Computed properties of W2Mo4RuCu (Pmmm)

This crystal was built from W2Mo4RuIr (Pmmm; itself made from Mo6RuIr by substitution) by replacing Ir by Cu.

Structure relaxed by r2SCAN in our DFT code. Also run on that structure: the hybrid HSE06 (our DFT code). Relaxed separately: PBEsol (our DFT code) and the machine-learned potential PET-OMAD-S.

Computing times, on virtual CPUs of a shared AMD EPYC server
Method | k-points | One run
r2SCAN (our DFT code) | 7×7×7 | 60 s on 1 CPU
r2SCAN (GPAW) | 7×7×7 | not given
PBEsol (our DFT code) | 7×7×7 | 44 s on 1 CPU
HSE06 (our DFT code) | 6×6×6 | 65 s on 4 CPUs
PET-OMAD-S | n/a | under 1 s on 1 CPU
One run is the wall time to compute the 8-atom cell from scratch, at fixed geometry with those k-points, plus any analysis of its bands, orbitals and charges, which differs between methods.

HSE06 tends to make a metal's bands too wide and its moments too large, so a GGA is often nearer to measurement. The density of states is a broadened average over interpolated bands, and can be 20% or more from the value at the Fermi level itself.

Orthorhombic, Pmmm (No. 47), with a = 4.899 Å, b = 4.915 Å, c = 4.989 Å
Mo 2k (0.252, 1/2, 0), 2n (0, 0.250, 1/2)
Ru 1a (0, 0, 0)
W 2s (1/2, 0, 0.250)
Cu 1h (1/2, 1/2, 1/2)

At 0 K, PBEsol finds an imaginary vibration in a supercell of 144 atoms, which may only come from too few k-points. In r2SCAN it is unstable against its elements.

Property | r2SCAN | HSE06 | PBEsol | PET-OMAD-S
Formation energy (eV/atom) | 0.144 | n/a | 0.121 | 0.108
Volume per atom (Å³) | 15.02 | n/a | 14.79 | 14.79
Bulk modulus (GPa) | n/a | n/a | n/a | 256
Density of states at E_F (states/eV per atom) | 1.05 | 0.75 | 1.09 | n/a
Highest phonon at Γ (cm⁻¹) | n/a | n/a | 276 | 266

It has no band gap in r2SCAN. It has none in HSE06 either.